Relaxed structures: Sc3ZnN2

In Sc3ZnN2, one Zn atom in 8 was replaced by Cd or In. All runs used one cell of 48 atoms, in which the atoms and the lattice relaxed.

Sc3ZnN2 (P63/mmc), relaxed in r2SCAN:
{"group": "P6_3/mmc", "cell": {"a": 3.193, "c": 19.436}, "sites": [["N", "4f", "1/3", "2/3", 0.5684], ["Sc", "2a", 0, 0, 0], ["Sc", "4f", "1/3", "2/3", 0.13], ["Zn", "2b", 0, 0, 0.25]]}

Sc3ZnN2 (P63/mmc), relaxed in HSE06:
{"group": "P6_3/mmc", "cell": {"a": 3.191, "c": 19.569}, "sites": [["N", "4f", "1/3", "2/3", 0.5676], ["Sc", "2a", 0, 0, 0], ["Sc", "4f", "1/3", "2/3", 0.129], ["Zn", "2b", 0, 0, 0.25]]}

Cd substituting for Zn in Sc3ZnN2 (P63/mmc), 1 in 8, relaxed in r2SCAN:
{"group": "P-6m2", "cell": {"a": 6.391, "c": 19.547}, "sites": [["Cd", "1a", 0, 0, 0], ["N", "2h", "1/3", "2/3", 0.184], ["N", "2i", "2/3", "1/3", 0.3195], ["N", "6n", 0.1665, 0.333, 0.3194], ["N", "6n", 0.3342, 0.1671, 0.1831], ["Sc", "2g", 0, 0, 0.2518], ["Sc", "2h", "1/3", "2/3", 0.3805], ["Sc", "2i", "2/3", "1/3", 0.1204], ["Sc", "6n", 0.1676, 0.3351, 0.1233], ["Sc", "6n", 0.3332, 0.1666, 0.3808], ["Sc", "6n", 0.5005, 0.001, 0.2516], ["Zn", "1b", 0, 0, 0.5], ["Zn", "3j", 0.0142, 0.5071, 0], ["Zn", "3k", 0.0011, 0.5006, 0.5]]}

Cd substituting for Zn in Sc3ZnN2 (P63/mmc), 1 in 8, relaxed in PBEsol:
{"group": "P-6m2", "cell": {"a": 6.337, "c": 19.447}, "sites": [["Cd", "1a", 0, 0, 0], ["N", "2h", "1/3", "2/3", 0.1838], ["N", "2i", "2/3", "1/3", 0.3197], ["N", "6n", 0.1665, 0.3331, 0.3196], ["N", "6n", 0.3342, 0.1671, 0.1828], ["Sc", "2g", 0, 0, 0.2516], ["Sc", "2h", "1/3", "2/3", 0.3796], ["Sc", "2i", "2/3", "1/3", 0.1212], ["Sc", "6n", 0.1675, 0.335, 0.1239], ["Sc", "6n", 0.3333, 0.1666, 0.3799], ["Sc", "6n", 0.5005, 0.001, 0.2515], ["Zn", "1b", 0, 0, 0.5], ["Zn", "3j", 0.0148, 0.5074, 0], ["Zn", "3k", 0.0011, 0.5005, 0.5]]}

Cd substituting for Zn in Sc3ZnN2 (P63/mmc), 1 in 8, relaxed in HSE06:
{"group": "P-6m2", "cell": {"a": 6.385, "c": 19.672}, "sites": [["Cd", "1a", 0, 0, 0], ["N", "2h", "1/3", "2/3", 0.1844], ["N", "2i", "2/3", "1/3", 0.3186], ["N", "6n", 0.1666, 0.3332, 0.3187], ["N", "6n", 0.3338, 0.1669, 0.1838], ["Sc", "2g", 0, 0, 0.2517], ["Sc", "2h", "1/3", "2/3", 0.3798], ["Sc", "2i", "2/3", "1/3", 0.1221], ["Sc", "6n", 0.1674, 0.3348, 0.124], ["Sc", "6n", 0.3333, 0.1666, 0.3798], ["Sc", "6n", 0.5003, 0.0007, 0.2517], ["Zn", "1b", 0, 0, 0.5], ["Zn", "3j", 0.0076, 0.5038, 0], ["Zn", "3k", 0.5007, 0.0014, 0.5]]}

In substituting for Zn in Sc3ZnN2 (P63/mmc), 1 in 8, relaxed in r2SCAN:
{"group": "P-6m2", "cell": {"a": 6.395, "c": 19.547}, "sites": [["In", "1a", 0, 0, 0], ["N", "2h", "1/3", "2/3", 0.1843], ["N", "2i", "2/3", "1/3", 0.3194], ["N", "6n", 0.1665, 0.333, 0.3194], ["N", "6n", 0.3342, 0.1671, 0.1829], ["Sc", "2g", 0, 0, 0.2521], ["Sc", "2h", "1/3", "2/3", 0.3806], ["Sc", "2i", "2/3", "1/3", 0.1202], ["Sc", "6n", 0.168, 0.3361, 0.124], ["Sc", "6n", 0.3332, 0.1666, 0.381], ["Sc", "6n", 0.5006, 0.0012, 0.2519], ["Zn", "1b", 0, 0, 0.5], ["Zn", "3j", 0.0233, 0.5116, 0], ["Zn", "3k", 0.0014, 0.5007, 0.5]]}

In substituting for Zn in Sc3ZnN2 (P63/mmc), 1 in 8, relaxed in PBEsol:
{"group": "P-6m2", "cell": {"a": 6.341, "c": 19.446}, "sites": [["In", "1a", 0, 0, 0], ["N", "2h", "1/3", "2/3", 0.184], ["N", "2i", "2/3", "1/3", 0.3197], ["N", "6n", 0.1665, 0.333, 0.3197], ["N", "6n", 0.3345, 0.1673, 0.1827], ["Sc", "2g", 0, 0, 0.2519], ["Sc", "2h", "1/3", "2/3", 0.3797], ["Sc", "2i", "2/3", "1/3", 0.1208], ["Sc", "6n", 0.1677, 0.3354, 0.1246], ["Sc", "6n", 0.3333, 0.1666, 0.3801], ["Sc", "6n", 0.5006, 0.0011, 0.2517], ["Zn", "1b", 0, 0, 0.5], ["Zn", "3j", 0.0269, 0.5134, 0], ["Zn", "3k", 0.0012, 0.5006, 0.5]]}

In substituting for Zn in Sc3ZnN2 (P63/mmc), 1 in 8, relaxed in HSE06:
{"group": "P-6m2", "cell": {"a": 6.388, "c": 19.65}, "sites": [["In", "1a", 0, 0, 0], ["N", "2h", "1/3", "2/3", 0.1843], ["N", "2i", "2/3", "1/3", 0.3185], ["N", "6n", 0.1666, 0.3332, 0.3186], ["N", "6n", 0.3335, 0.1668, 0.1833], ["Sc", "2g", 0, 0, 0.2517], ["Sc", "2h", "1/3", "2/3", 0.3798], ["Sc", "2i", "2/3", "1/3", 0.1217], ["Sc", "6n", 0.168, 0.3361, 0.1243], ["Sc", "6n", 0.3333, 0.1666, 0.3799], ["Sc", "6n", 0.5004, 0.0008, 0.2518], ["Zn", "1b", 0, 0, 0.5], ["Zn", "3j", 0.0117, 0.5059, 0], ["Zn", "3k", 0.5004, 0.0008, 0.5]]}
